Relaxed structures: Ti2Ge

Films of Ti2Ge were cut with (001), (100) or (101) faces. Each has the bulk's composition, and bare surfaces. The in-plane lattice was held at the bulk's, and all atoms relaxed.

The (001) surface of Ti2Ge (P4/nmm), 14.2 Å film, relaxed in r2SCAN:
12
Lattice="3.6961 0 0 0 3.6961 0 0 0 25.2149" pbc="T T F"
Ti 0 1.848 6.824
Ge 1.848 0 6.985
Ti 0 0 9.008
Ti 1.848 1.848 9.008
Ge 0 1.848 11.001
Ti 1.848 0 11.595
Ti 0 1.848 13.62
Ge 1.848 0 14.214
Ti 0 0 16.207
Ti 1.848 1.848 16.207
Ge 0 1.848 18.23
Ti 1.848 0 18.391

The (001) surface of Ti2Ge (P4/nmm), 14.2 Å film, relaxed in PBEsol:
12
Lattice="3.6514 0 0 0 3.6514 0 0 0 25.2149" pbc="T T F"
Ti 0 1.826 6.834
Ge 1.826 0 6.998
Ti 0 0 9.019
Ti 1.826 1.826 9.019
Ge 0 1.826 11.002
Ti 1.826 0 11.609
Ti 0 1.826 13.606
Ge 1.826 0 14.213
Ti 0 0 16.196
Ti 1.826 1.826 16.196
Ge 0 1.826 18.217
Ti 1.826 0 18.381

The (100) surface of Ti2Ge (P4/nmm), 11.0 Å film, relaxed in r2SCAN:
18
Lattice="3.6961 0 0 0 7.1297 0 0 0 22.1293" pbc="T T F"
Ti 1.848 7.102 6.325
Ge 0 1.904 6.427
Ti 0 4.513 6.697
Ti 0 7.113 8.243
Ti 1.848 2.517 8.285
Ge 1.848 5.182 8.308
Ge 0 1.957 10.133
Ti 1.848 0.015 10.155
Ti 0 4.6 10.161
Ti 1.848 2.529 11.969
Ge 1.848 5.173 11.996
Ti 0 7.115 11.974
Ge 0 1.948 13.821
Ti 0 4.613 13.844
Ti 1.848 0.016 13.886
Ti 1.848 2.617 15.433
Ge 1.848 5.225 15.702
Ti 0 0.028 15.805

The (100) surface of Ti2Ge (P4/nmm), 11.0 Å film, relaxed in PBEsol:
18
Lattice="3.6514 0 0 0 7.1178 0 0 0 22.1293" pbc="T T F"
Ti 1.826 7.045 6.38
Ge 0 1.873 6.474
Ti 0 4.469 6.76
Ti 1.826 2.53 8.313
Ti 0 7.089 8.277
Ge 1.826 5.172 8.357
Ge 0 1.947 10.14
Ti 1.826 0.015 10.164
Ti 0 4.57 10.174
Ti 1.826 2.547 11.955
Ge 1.826 5.171 11.989
Ti 0 7.103 11.965
Ge 0 1.946 13.772
Ti 0 4.588 13.817
Ti 1.826 0.029 13.852
Ti 1.826 2.649 15.369
Ti 0 0.073 15.749
Ge 1.826 5.245 15.655

The (101) surface of Ti2Ge (P4/nmm), 9.7 Å film, relaxed in r2SCAN:
18
Lattice="8.0308 0 0 0 3.6961 0 0 0 22.0441" pbc="T T F"
Ti 6.497 0 6.825
Ti 1.546 0 6.936
Ge 3.942 0 7.556
Ge 0.044 1.848 7.746
Ti 5.571 1.848 8.553
Ti 2.431 1.848 9.055
Ti 7.806 0 9.667
Ti 4.692 0 10.197
Ge 2.074 0 10.981
Ge 6.456 1.848 11.064
Ti 3.838 1.848 11.848
Ti 0.724 1.848 12.377
Ti 6.099 0 12.989
Ti 2.959 0 13.491
Ge 0.456 0 14.298
Ge 4.588 1.848 14.488
Ti 6.984 1.848 15.108
Ti 2.033 1.848 15.219

The (101) surface of Ti2Ge (P4/nmm), 9.7 Å film, relaxed in PBEsol:
18
Lattice="7.9997 0 0 0 3.6514 0 0 0 22.0441" pbc="T T F"
Ti 6.477 0 6.87
Ti 1.509 0 6.951
Ge 3.905 0 7.562
Ge 0.037 1.826 7.83
Ti 5.534 1.826 8.57
Ti 2.41 1.826 9.063
Ti 7.776 0 9.708
Ti 4.666 0 10.191
Ge 2.079 0 10.973
Ge 6.418 1.826 11.071
Ti 3.832 1.826 11.853
Ti 0.721 1.826 12.336
Ti 6.087 0 12.981
Ti 2.963 0 13.474
Ge 0.46 0 14.214
Ge 4.592 1.826 14.482
Ti 6.988 1.826 15.093
Ti 2.02 1.826 15.174
